Cubic NiCu4Sn from first principles

This crystal was derived from AuCu4Sn (F-43m) by replacing Au by Ni.

The geometry is from PBEsol (our DFT code, 420 eV cutoff) under symmetry constraints. Values from the hybrid HSE06 (our DFT code), the machine-learned potential PET-OMat-S and r2SCAN (our DFT code) follow a separate relaxation.

Computing times, on virtual CPUs of a shared AMD EPYC server
Method | k-points | One run
PBEsol (our DFT code) | 9×9×9 | 25 s on 1 CPU
r2SCAN (our DFT code) | 9×9×9 | 19 s on 1 CPU
MS1 (VASP) | 9×9×9 | not given
HSEsol (our DFT code) | 7×7×7 | 55 s on 4 CPUs
HSE06 (our DFT code) | 7×7×7 | 86 s on 4 CPUs
RPA@r2SCAN (VASP) | n/a | not given
PET-OMat-S | n/a | under 1 s on 1 CPU
One run is the wall time to compute the 6-atom cell from scratch, at fixed geometry with those k-points, plus any analysis of its bands, orbitals and charges, which differs between methods. The RPA's time for a cell covers about twenty starts of its program, on the primitive cell and several k-meshes, which count as one run.

PBEsol: This metal's shear constants change too much with the k-mesh or smearing to give. The properties listed below are for a state with no moment on Ni. HSE06 tends to make a metal's bands too wide and its moments too large, so a GGA is often nearer to measurement. The density of states is a broadened average over interpolated bands, and can be 20% or more from the value at the Fermi level itself.

Property | PBEsol | HSE06 | PET-OMat-S | r2SCAN
Formation energy (eV/atom) | 0.072 | 0.098 | 0.084 | 0.116
Volume per atom (Å³) | 12.91 | 13.42 | 13.48 | 13.05
Bulk modulus (GPa) | 146 | n/a | 126 | 143
Density of states at E_F (states/eV per atom) | 0.58 | 0.47 | n/a | 0.57
Highest phonon at Γ (cm⁻¹) | 371 | 344 | 353 | 365

It has no band gap in PBEsol. It has none in HSEsol or HSE06 either.

At 0 K, PBEsol finds no imaginary vibration at the zone centre, though the hybrid HSEsol in our DFT code finds it unstable against strain. In PBEsol it is unstable against its elements. The RPA's numerical error is about 5 meV per atom in a crystal with a clear gap and 15 in one without, or at times three times that, so it doesn't resolve smaller differences. Its formation energies count from magnetic elements whose own energies can be 0.1 to 0.2 eV per atom off. In RPA@r2SCAN (VASP), at the PBEsol geometry and so with some strain energy, this crystal's formation energy from the elements is 0.062 eV/atom.

The crystal is cubic, F-43m (No. 216), with a = 6.767 Å. Its sites are Cu 16e (0.126, 0.126, 0.626); Sn 4c (1/4, 1/4, 1/4); Ni 4a (0, 0, 0).